Crystal record: Tl2AuCoF6 (P-1)

The starting structure is that of K2AgRhF6 (Fm-3m), with Rh replaced by Co, Ag replaced by Au, and K replaced by Tl.

VASP relaxed the atoms and the lattice in PBE+U, with PBE PAW potentials (F, Co, Au, Tl_d), a 520 eV cutoff, Gaussian smearing of 0.05 eV, U = 3.32 eV on Co d and 4×4×3 k-points along the computed cell's own vectors. r2SCAN was run once at that geometry, with no U, from the same starting spins. The spins are collinear and spin–orbit coupling is left out, so no moment has an orbital part. An atom's moment is the part within a sphere round it, so the atoms' moments needn't add up to the cell's. In a test, such moments on V to Ni lay typically 0.2 to 0.4 μB from measured ordered moments. In a test, a search of spin orders like the one below ended with antiparallel spins for three in four known antiferromagnets, and with parallel ones for seven in eight ferromagnets.

Computing times, on virtual CPUs of a shared Intel Xeon server
Method | k-points | Work | Runs | Total CPU time
PBE+U (VASP) | 4×4×3 | 1 cell of 20 atoms, relaxed | 68 | 69 h
r2SCAN (VASP) | 4×4×3 | 1 cell of 20 atoms, fixed geometry | 1 | 6.5 h
A total includes any relaxation, mostly from another method's geometry, and further runs for band edges, spin states, other properties or references, whose cells and meshes can differ.

The PBE+U formation energy is against the pure elements, each relaxed by the same method but with no U on Co. It includes the fitted corrections of Wang et al. (2021) that the Materials Project uses: −0.462 eV for each F and −1.638 eV for each Co. In a test on known compounds, such values lay typically 0.05 eV per atom from measured enthalpies, and over 0.18 in one case of ten. It doesn't show whether the crystal is stable against other compounds.

Net spin moment of the 20-atom cell: PBE+U gives 0.00 μB, r2SCAN gives 0.04 μB
Formation energy: PBE+U gives −1.868 eV/atom
Volume: PBE+U gives 17.26 Å³ per atom

In PBE+U the state given has antiparallel spins that cancel, and a gap at the computed k-points. Its spins started with sizes of 4 μB on Co. The cell was doubled to hold this order. The crystal was first relaxed from a start with parallel spins, and two other patterns of signs were then tried at that geometry. The lower lay 33 meV per atom of Co below the first state, so it was relaxed in its turn and was taken further. The first had parallel spins, with a net moment of 7.39 μB for this cell. An order that wasn't tried may lie lower. The same was done from low starting moments on Co, which ended 92 meV per atom higher, with no moment on Co. While the symmetry was kept, the lowest of these states had partly filled d levels and no gap. So it was relaxed again with no symmetry, which lets the d orbitals fill otherwise. That lowered it by 38 meV per atom, and gave the structure and values here. The orders weren't compared again. Any distortions of under 0.02 Å were then averaged out. The crystal started in the space group Fm-3m and ended in P-1. That change may belong to this one state at 0 K, and need not be seen in a sample. r2SCAN reached another spin state than PBE+U did.

The crystal is triclinic (P-1). Its 20-atom cell in JSON:
{"lattice_angstrom": [[0.1952, 4.9493, 3.9473], [-0.1228, -5.3281, 4.3261], [8.1445, 0.302, 0.0688]], "species": ["F", "F", "F", "F", "F", "F", "F", "F", "F", "F", "F", "F", "Co", "Co", "Au", "Au", "Tl", "Tl", "Tl", "Tl"], "fractional": [[0.7372, 0.7474, 0.4475], [0.9958, 0.9141, 0.7452], [0.2593, 0.2527, 0.5529], [0.7253, 0.3464, 0.521], [0.2712, 0.6537, 0.4794], [0.0008, 0.086, 0.2552], [0.2372, 0.2474, 0.9475], [0.4958, 0.4141, 0.2452], [0.7593, 0.7527, 0.0529], [0.2253, 0.8464, 0.021], [0.7712, 0.1537, 0.9794], [0.5008, 0.586, 0.7552], [0.9983, 0.0, 0.0002], [0.4983, 0.5, 0.5002], [0.9983, 0.0, 0.5002], [0.4983, 0.5, 0.0002], [0.5052, 0.9976, 0.251], [0.4913, 0.0025, 0.7494], [0.0052, 0.4976, 0.751], [0.9913, 0.5025, 0.2494]]}

Spin moments in μB, in the same order of atoms:
PBE+U: 0.07 0.08 0.07 −0.03 −0.03 0.08 −0.07 −0.08 −0.07 0.03 0.03 −0.08 2.76 −2.76 0.53 −0.53 0.00 0.00 0.00 0.00
r2SCAN: −0.03 0.03 −0.03 −0.06 −0.06 0.03 0.04 −0.02 0.04 0.06 0.06 −0.02 2.82 −2.82 0.02 0.00 0.00 0.00 0.00 0.00